CaAgGe2 (Pnma)

The starting structure is a calculated one from the Alexandria database (agm003616931).

Our DFT code relaxed the cell in r2SCAN, with our DFT code's soft PAW datasets, plane waves to 500 eV, Gaussian smearing of 0.1 eV. That geometry also served for the hybrid HISS (our DFT code). A copy was also relaxed with PBEsol (our DFT code) and the machine-learned potential MACE-MPA-0.

Computing times, on virtual CPUs of a shared AMD EPYC server
Method | k-points | One run
r2SCAN (our DFT code) | 4×7×3 | 2 min on 1 CPU
r2SCAN (VASP) | 4×7×3 | not given
PBEsol (our DFT code) | 4×7×3 | 89 s on 1 CPU
r2SCAN+SOC (our DFT code) | 4×7×3 | 77 s on 6 CPUs
HSE06 (our DFT code) | 4×7×3 | 63 s on 8 CPUs
HISS (our DFT code) | 4×7×3 | 68 s on 8 CPUs
MACE-MPA-0 | n/a | under 1 s on 1 CPU
One run is the wall time to compute the 16-atom cell from scratch, at fixed geometry with those k-points, plus any analysis of its bands, orbitals and charges, which differs between methods.

HISS tends to make a metal's bands too wide and its moments too large, so a GGA is often nearer to measurement. HISS is a doubly range-separated hybrid on PBE, with exact exchange only at middle range. The density of states is a broadened average over interpolated bands, and can be 20% or more from the value at the Fermi level itself.

The crystal is orthorhombic (Pnma). Its primitive cell in POSCAR format:
CaAgGe2
1.0
6.9579 0 0
0 4.3846 0
0 0 11.1955
Ca Ge Ag
4 8 4
Direct
0.6493 0.25 0.6431
0.3507 0.75 0.3569
0.8507 0.75 0.1431
0.1493 0.25 0.8569
0.5297 0.25 0.1608
0.4703 0.75 0.8392
0.9703 0.75 0.6608
0.0297 0.25 0.3392
0.6664 0.25 0.364
0.3336 0.75 0.636
0.8336 0.75 0.864
0.1664 0.25 0.136
0.6502 0.25 0.9367
0.3498 0.75 0.0633
0.8498 0.75 0.4367
0.1502 0.25 0.5633

Property | r2SCAN | PBEsol | MACE-MPA-0 | HISS
Formation energy (eV/atom) | −0.386 | −0.399 | −0.366 | n/a
Volume per atom (Å³) | 21.35 | 20.68 | 21.86 | n/a
Bulk modulus (GPa) | n/a | 60 | 50 | n/a
Density of states within 0.4 eV of E_F (states/eV per atom) | 0.24 | 0.27 | n/a | 0.19
Shear modulus (GPa) | n/a | 27 | 22 | n/a
Debye temperature from elasticity (K) | n/a | 259 | 239 | n/a

It has no band gap in r2SCAN. It has none in HSE06 or HISS either.

At 0 K, PBEsol finds no imaginary vibration at the zone centre.